Relaxed structures: NiAuIn

In NiAuIn, every Ni atom was replaced by Co, Cu, Pd or Pt. Each began in the structure of NiAuIn, and the atoms and the lattice relaxed within its symmetry.

NiAuIn (Imma), relaxed in PBEsol (our DFT code):
{"group": "Imma", "cell": {"a": 5.513, "b": 6.576, "c": 5.948}, "sites": [["Au", "4a", 0, 0, 0], ["In", "4b", 0, 0, 0.5], ["Ni", "4d", 0.25, 0.25, 0.75]]}

NiAuIn (Imma), relaxed in BLYP (SIESTA):
{"group": "Imma", "cell": {"a": 5.728, "b": 6.828, "c": 6.182}, "sites": [["Au", "4a", 0, 0, 0], ["In", "4b", 0, 0, 0.5], ["Ni", "4d", 0.25, 0.25, 0.75]]}

CoAuIn (Imma), relaxed in r2SCAN (our DFT code):
{"group": "Imma", "cell": {"a": 5.556, "b": 6.582, "c": 5.934}, "sites": [["Au", "4a", 0, 0, 0], ["Co", "4d", 0.25, 0.25, 0.75], ["In", "4b", 0, 0, 0.5]]}

CoAuIn (Imma), relaxed in OFR2 (VASP):
{"group": "Imma", "cell": {"a": 5.536, "b": 6.531, "c": 5.902}, "sites": [["Au", "4a", 0, 0, 0], ["Co", "4d", 0.25, 0.25, 0.75], ["In", "4b", 0, 0, 0.5]]}

CoAuIn (Imma), relaxed in HSE06 (our DFT code):
{"group": "Imma", "cell": {"a": 5.573, "b": 6.592, "c": 5.915}, "sites": [["Au", "4a", 0, 0, 0], ["Co", "4d", 0.25, 0.25, 0.75], ["In", "4b", 0, 0, 0.5]]}

CoAuIn (Imma), relaxed in BLYP (SIESTA):
{"group": "Imma", "cell": {"a": 5.754, "b": 6.752, "c": 6.122}, "sites": [["Au", "4a", 0, 0, 0], ["Co", "4d", 0.25, 0.25, 0.75], ["In", "4b", 0, 0, 0.5]]}

CuAuIn (Imma), relaxed in PBEsol (our DFT code):
{"group": "Imma", "cell": {"a": 5.556, "b": 6.766, "c": 5.977}, "sites": [["Au", "4a", 0, 0, 0], ["Cu", "4d", 0.25, 0.25, 0.75], ["In", "4b", 0, 0, 0.5]]}

CuAuIn (Imma), relaxed in OFR2 (VASP):
{"group": "Imma", "cell": {"a": 5.555, "b": 6.785, "c": 5.972}, "sites": [["Au", "4a", 0, 0, 0], ["Cu", "4d", 0.25, 0.25, 0.75], ["In", "4b", 0, 0, 0.5]]}

CuAuIn (Imma), relaxed in HSE06 (our DFT code):
{"group": "Imma", "cell": {"a": 5.61, "b": 6.916, "c": 6.044}, "sites": [["Au", "4a", 0, 0, 0], ["Cu", "4d", 0.25, 0.25, 0.75], ["In", "4b", 0, 0, 0.5]]}

CuAuIn (Imma), relaxed in BLYP (SIESTA):
{"group": "Imma", "cell": {"a": 5.751, "b": 7.087, "c": 6.292}, "sites": [["Au", "4a", 0, 0, 0], ["Cu", "4d", 0.25, 0.25, 0.75], ["In", "4b", 0, 0, 0.5]]}

PdAuIn (Imma), relaxed in OFR2 (VASP):
{"group": "Imma", "cell": {"a": 5.699, "b": 7.284, "c": 5.895}, "sites": [["Au", "4a", 0, 0, 0], ["In", "4b", 0, 0, 0.5], ["Pd", "4d", 0.25, 0.25, 0.75]]}

PdAuIn (Imma), relaxed in HSE06 (our DFT code):
{"group": "Imma", "cell": {"a": 5.763, "b": 7.307, "c": 5.952}, "sites": [["Au", "4a", 0, 0, 0], ["In", "4b", 0, 0, 0.5], ["Pd", "4d", 0.25, 0.25, 0.75]]}

PdAuIn (Imma), relaxed in BLYP (SIESTA):
{"group": "Imma", "cell": {"a": 5.934, "b": 7.476, "c": 6.26}, "sites": [["Au", "4a", 0, 0, 0], ["In", "4b", 0, 0, 0.5], ["Pd", "4d", 0.25, 0.25, 0.75]]}

PtAuIn (Imma), relaxed in r2SCAN (our DFT code):
{"group": "Imma", "cell": {"a": 5.69, "b": 7.21, "c": 6.144}, "sites": [["Au", "4a", 0, 0, 0], ["In", "4b", 0, 0, 0.5], ["Pt", "4d", 0.25, 0.25, 0.75]]}

PtAuIn (Imma), relaxed in OFR2 (VASP):
{"group": "Imma", "cell": {"a": 5.665, "b": 7.187, "c": 6.1}, "sites": [["Au", "4a", 0, 0, 0], ["In", "4b", 0, 0, 0.5], ["Pt", "4d", 0.25, 0.25, 0.75]]}

PtAuIn (Imma), relaxed in HSE06 (our DFT code):
{"group": "Imma", "cell": {"a": 5.689, "b": 7.128, "c": 6.236}, "sites": [["Au", "4a", 0, 0, 0], ["In", "4b", 0, 0, 0.5], ["Pt", "4d", 0.25, 0.25, 0.75]]}

PtAuIn (Imma), relaxed in BLYP (SIESTA):
{"group": "Imma", "cell": {"a": 5.881, "b": 7.314, "c": 6.509}, "sites": [["Au", "4a", 0, 0, 0], ["In", "4b", 0, 0, 0.5], ["Pt", "4d", 0.25, 0.25, 0.75]]}

PdAuIn (Imma), held on the lattice of NiAuIn, relaxed in PBEsol (our DFT code):
{"group": "Imma", "cell": {"a": 5.513, "b": 6.576, "c": 5.948}, "sites": [["Au", "4a", 0, 0, 0], ["In", "4b", 0, 0, 0.5], ["Pd", "4d", 0.25, 0.25, 0.75]]}

PdAuIn (Imma), held on the lattice of NiAuIn, relaxed in OFR2 (VASP):
{"group": "Imma", "cell": {"a": 5.513, "b": 6.598, "c": 5.943}, "sites": [["Au", "4a", 0, 0, 0], ["In", "4b", 0, 0, 0.5], ["Pd", "4d", 0.25, 0.25, 0.75]]}

PdAuIn (Imma), held on the lattice of NiAuIn, relaxed in HSE06 (our DFT code):
{"group": "Imma", "cell": {"a": 5.554, "b": 6.658, "c": 5.972}, "sites": [["Au", "4a", 0, 0, 0], ["In", "4b", 0, 0, 0.5], ["Pd", "4d", 0.25, 0.25, 0.75]]}

PdAuIn (Imma), held on the lattice of NiAuIn, relaxed in BLYP (SIESTA):
{"group": "Imma", "cell": {"a": 5.728, "b": 6.829, "c": 6.182}, "sites": [["Au", "4a", 0, 0, 0], ["In", "4b", 0, 0, 0.5], ["Pd", "4d", 0.25, 0.25, 0.75]]}
